Relaxed structures: NbPd3

Films of NbPd3 with (100) faces were cut to different thicknesses. Each has the bulk's composition, and bare surfaces. The in-plane lattice was held at the bulk's, and all atoms relaxed.

The (100) surface of NbPd3 (I4/mmm), 3.9 Å film, relaxed in PBEsol (VASP):
8
Lattice="7.9587 0 0 0 3.8763 0 0 0 14.9381" pbc="T T F"
Pd 0 1.938 6.316
Pd 2.185 0 6.511
Pd 5.773 0 6.511
Nb 3.979 1.938 6.943
Nb 0 0 7.995
Pd 1.794 1.938 8.427
Pd 6.165 1.938 8.427
Pd 3.979 0 8.622

The (100) surface of NbPd3 (I4/mmm), 5.8 Å film, relaxed in PBEsol (VASP):
12
Lattice="7.9587 0 0 0 3.8763 0 0 0 16.8763" pbc="T T F"
Pd 2.106 0 6.501
Pd 5.853 0 6.501
Pd 0 1.938 6.559
Nb 3.979 1.938 6.63
Nb 0 0 8.438
Pd 3.979 0 8.438
Pd 2.03 1.938 8.438
Pd 5.928 1.938 8.438
Nb 3.979 1.938 10.246
Pd 0 1.938 10.317
Pd 2.106 0 10.375
Pd 5.853 0 10.375

The (100) surface of NbPd3 (I4/mmm), 7.8 Å film, relaxed in PBEsol (VASP):
16
Lattice="7.9587 0 0 0 3.8763 0 0 0 18.8144" pbc="T T F"
Pd 2.132 0 6.502
Pd 5.827 0 6.502
Pd 0 1.938 6.489
Nb 3.979 1.938 6.696
Nb 0 0 8.277
Pd 2.014 1.938 8.442
Pd 5.945 1.938 8.442
Pd 3.979 0 8.497
Pd 0 1.938 10.317
Pd 1.966 0 10.373
Pd 5.993 0 10.373
Nb 3.979 1.938 10.538
Nb 0 0 12.118
Pd 3.979 0 12.326
Pd 1.848 1.938 12.312
Pd 6.111 1.938 12.312
